Mg2GeO2S2 (Cm)

The starting structure is that of Mg2SiO4 (P-3m1), with Si replaced by Ge and half of the O replaced by S in one ordered arrangement.

The geometry is from PBEsol (VASP, 520 eV cutoff) under symmetry constraints. Values from the machine-learned potential MACE-MPA-0 follow a separate relaxation.

Computing times, on virtual CPUs of a shared server
Method | k-points | One run
PBEsol (VASP) | 5×5×5 | 4.2 min on 2 CPUs
MACE-MPA-0 | n/a | under 1 s on 1 CPU
One run is the wall time to compute the 14-atom cell from scratch, at fixed geometry with those k-points, plus any analysis of its bands, orbitals and charges, which differs between methods.

A machine-learned potential finds that this structure, once disturbed, distorts and gains at least 14 meV per atom. The formation energy's elemental references include the S8 molecule.

data_Mg2GeO2S2
_symmetry_space_group_name_H-M 'Cm'
_symmetry_Int_Tables_number 8
_cell_length_a 11.595
_cell_length_b 6.701
_cell_length_c 5.453
_cell_angle_alpha 90
_cell_angle_beta 91.65
_cell_angle_gamma 90
loop_
_atom_site_label
_atom_site_fract_x
_atom_site_fract_y
_atom_site_fract_z
O1 0.687 0 0.2716
O2 0.4022 0.2129 0.2423
O3 0.8102 0 0.7782
Mg1 0.268 0.279 0.4927
Mg2 0.5194 0 0.4329
Mg3 0.9542 0 0.0186
S1 0.352 0 0.7151
S2 0.1578 0 0.2621
S3 0.0901 0.2422 0.7581
Ge1 0.6712 0 0.9376
Ge2 0.3278 0 0.0976

Property | PBEsol | MACE-MPA-0
Band gap (eV) | 1.04 | n/a
Formation energy (eV/atom) | −1.568 | −1.561
Volume per atom (Å³) | 15.13 | 15.67
Harmonic-mean electron mass (m_e) | 0.286 | n/a
Harmonic-mean hole mass (m_e) | 0.58 | n/a

In PBEsol the gap is direct; the valence edge is mainly S p.

At 0 K, MACE-MPA-0 finds it unstable against strain.